Mg4AuCu2Al (C2/m)

This crystal was built from Sc4AuCu2Ga (R-3m) by replacing Sc by Mg, then replacing Ga by Al.

The geometry is from PBEsol (our DFT code, 420 eV cutoff) under symmetry constraints.

Computing times, on virtual CPUs of a shared AMD EPYC server
Method | k-points | One run
PBEsol (our DFT code) | 9×9×5 | 51 s on 1 CPU
MS-B86bl (VASP) | 9×9×5 | not given
r2SCAN (GPAW) | 9×9×5 | not given
HSE06 (our DFT code) | 7×7×4 | 72 s on 4 CPUs
One run is the wall time to compute the 8-atom cell from scratch, at fixed geometry with those k-points, plus any analysis of its bands, orbitals and charges, which differs between methods.

The density of states is a broadened average over interpolated bands, and can be 20% or more from the value at the Fermi level itself. The k-mesh alone can make changes of about 3% in the density of states, so its trend here is hardly resolved.

Property | PBEsol
Formation energy (eV/atom) | −0.167
Volume per atom (Å³) | 16.59
Bulk modulus (GPa) | 72
Density of states at E_F (states/eV per atom) | 0.29
Shear modulus (GPa) | 24
Debye temperature from elasticity (K) | 272
Highest phonon at Γ (cm⁻¹) | 312

It has no band gap in PBEsol. The force field EAM has no result, as its cell changes shape by over a third as it relaxes.

At 0 K, PBEsol finds no imaginary vibration at the zone centre. The hybrid HSE06 in our DFT code and the machine-learned potential PET-OMat-S relax the crystal into a higher symmetry, or very nearly so.

data_Mg4AuCu2Al
_symmetry_space_group_name_H-M 'C2/m'
_symmetry_Int_Tables_number 12
_cell_length_a 8.022
_cell_length_b 4.439
_cell_length_c 8.054
_cell_angle_alpha 90
_cell_angle_beta 112.25
_cell_angle_gamma 90
loop_
_atom_site_label
_atom_site_fract_x
_atom_site_fract_y
_atom_site_fract_z
Mg1 0.1244 0 0.3625
Mg2 0.3734 0 0.1151
Cu1 0.2345 0 0.7283
Al1 0 0.5 0.5
Au1 0 0 0